Relaxed structures: In7Sn2

One point defect at a time was put into In7Sn2: In vacancy (next to 6 In and 6 Sn); In interstitial. The perfect cell has 27 atoms. Its lattice was held, and the atoms relaxed.

In7Sn2 (P-31m), relaxed in PBEsol:
{"group": "P-31m", "cell": {"a": 5.678, "c": 8.321}, "sites": [["In", "1a", 0, 0, 0], ["In", "6k", 0, 0.3342, 0.6663], ["Sn", "2c", "1/3", "2/3", 0]]}

A neutral In vacancy (next to 6 In and 6 Sn) in In7Sn2 (P-31m), 27-atom cell, relaxed in PBEsol:
{"group": "R-3m", "cell": {"a": 9.835, "c": 24.964}, "sites": [["In", "6c", 0, 0, 0.3327], ["In", "18h", 0.11, 0.22, 0.8908], ["In", "18h", 0.1108, 0.5554, 0.8883], ["In", "18h", 0.1109, 0.2218, 0.5556], ["Sn", "18f", 0, 0.3285, 0]]}

A neutral In interstitial in In7Sn2 (P-31m), 27-atom cell, relaxed in PBEsol:
28
Lattice="0 9.8348 0 8.5172 -4.9174 0 2.8391 4.9174 -8.3214" pbc="T T T"
In 11.254 0 -8.23
Sn 5.704 3.279 -8.183
Sn 11.269 3.313 -8.169
Sn 11.269 6.522 -8.169
Sn 5.704 6.556 -8.183
In 8.637 4.917 -7.917
In 10.262 1.61 -5.717
In 10.262 8.225 -5.717
In 4.858 8.276 -5.733
In 7.584 9.835 -5.691
In 4.858 11.394 -5.733
In 7.618 3.187 -5.556
In 4.715 4.917 -5.583
In 7.618 6.648 -5.556
In 1.941 9.835 -5.126
In 3.421 2.477 -3.404
In 3.421 7.358 -3.404
In 7.052 4.917 -3.126
In 6.704 -1.643 -2.805
In 9.483 0 -2.847
In 6.704 1.643 -2.805
In 0.846 1.707 -2.355
In 4.308 4.917 -2.37
In 0.846 8.128 -2.355
In 4.209 0 -2.144
Sn 5.623 3.224 -0.149
Sn 5.623 6.611 -0.149
In 2.633 4.917 -0.016
